Computed properties of InScN2 (I-42d)

InScN2 was built from InAlN2 (P3m1; itself made from AlN by substitution) by replacing Al by Sc, then relaxing it anew from a structure of space group I-42d.

Structure relaxed by PBEsol in the program VASP. Also run on that structure: SCAN (VASP). Relaxed separately: the machine-learned potential PET-MAD-S 1.6.

Computing times, on virtual CPUs of a shared server
Method | k-points | One run
PBEsol (VASP) | 7×7×7 | 3.1 min on 1 CPU
SCAN (VASP) | 7×7×7 | 5 min on 2 CPUs
PET-MAD-S 1.6 | n/a | under 1 s on 1 CPU
One run is the wall time to compute the 8-atom cell from scratch, at fixed geometry with those k-points, plus any analysis of its bands, orbitals and charges, which differs between methods.

In PBEsol, the valence edge lies off the points of symmetry and was only roughly located, which at times puts the hole mass 10% or more off.

Property | Method and value
Band gap (eV) | PBEsol gives 1.85, SCAN gives 2.23
Formation energy (eV/atom) | PBEsol gives −0.865, PET-MAD-S 1.6 gives −0.985
Volume per atom (Å³) | PBEsol gives 14.84, PET-MAD-S 1.6 gives 15.11
Bulk modulus (GPa) | PET-MAD-S 1.6 gives 135
Harmonic-mean electron mass (m_e) | PBEsol gives 0.449
Harmonic-mean hole mass (m_e) | PBEsol gives 1.62

In PBEsol the gap is indirect; the valence edge is mainly N p.

At 0 K, PET-MAD-S 1.6 finds no imaginary vibration in a supercell of 64 atoms. In PBEsol another structure, of space group P3m1, lies 26 meV/atom lower.

data_InScN2
_symmetry_space_group_name_H-M 'I-42d'
_symmetry_Int_Tables_number 122
_cell_length_a 4.901
_cell_length_b 4.901
_cell_length_c 9.889
_cell_angle_alpha 90
_cell_angle_beta 90
_cell_angle_gamma 90
loop_
_atom_site_label
_atom_site_fract_x
_atom_site_fract_y
_atom_site_fract_z
N1 0.2365 0.25 0.125
Sc1 0 0 0
In1 0 0 0.5

Sc has 4 N at 2.09 Å; In has 4 N at 2.17 Å.